Computed properties of Zn6SSe2Te3 (Aem2)

This crystal was built from Cd6SSe2Te3 (Pmm2; itself made from Cd2SeTe by substitution) by replacing Cd by Zn, then rearranging the S and Se atoms into a pattern of space group Aem2.

Structure relaxed by HSE06 in our DFT code. Also run on that structure: r2SCAN+rVV10+SOC (our DFT code). Relaxed separately: r2SCAN (our DFT code) and the machine-learned potential PET-MAD-S 1.6+D3(BJ).

Computing times, on virtual CPUs of a shared AMD EPYC server
Method | k-points | One run
HSE06 (our DFT code) | 3×3×2 | 2.2 min on 6 CPUs
r2SCAN (our DFT code) | 3×3×2 | 1.7 min on 2 CPUs
MS1 (VASP) | 3×3×2 | not given
r2SCAN+rVV10+SOC (our DFT code) | 3×3×2 | 82 s on 8 CPUs
M06-SX (VASP) | 2×2×1 | not given
PET-MAD-S 1.6+D3(BJ) | n/a | under 1 s on 1 CPU
One run is the wall time to compute the 24-atom cell from scratch, at fixed geometry with those k-points, plus any analysis of its bands, orbitals and charges, which differs between methods.

The formation energy's elemental references include the S8 molecule.

Orthorhombic, Aem2 (No. 39), with a = 12.498 Å, b = 8.330 Å, c = 11.718 Å
S 4c (0.1662, 1/4, 0.4991)
Se 4c (0.1638, 1/4, 0.9990), 4c (0.4975, 1/4, 0.4996)
Zn 4c (0.0067, 1/4, 0.6128), 8d (0.1659, 0.009, 0.3870), 4c (0.6741, 1/4, 0.1121), 4c (0.3327, 1/4, 0.1143), 4b (1/2, 0, 0.3823)
Te 4a (0, 0, 0.2494), 8d (0.6686, 0.000, 0.2492)

Band gap (eV): HSE06 gives 1.90, r2SCAN gives 1.46, r2SCAN+rVV10+SOC gives 1.16
Formation energy (eV/atom): HSE06 gives −0.724, r2SCAN gives −0.691, PET-MAD-S 1.6+D3(BJ) gives −0.711
Volume per atom (Å³): HSE06 gives 25.41, r2SCAN gives 24.99, PET-MAD-S 1.6+D3(BJ) gives 24.50
Bulk modulus (GPa): PET-MAD-S 1.6+D3(BJ) gives 57
Harmonic-mean electron mass (m_e): r2SCAN gives 0.137
Harmonic-mean hole mass (m_e): r2SCAN gives 0.26

In HSE06 the gap is direct in this ordered cell. The force field Stillinger-Weber disagrees on the bulk modulus, giving 80 GPa.

At 0 K, PBEsol in our DFT code finds no imaginary vibration at the zone centre.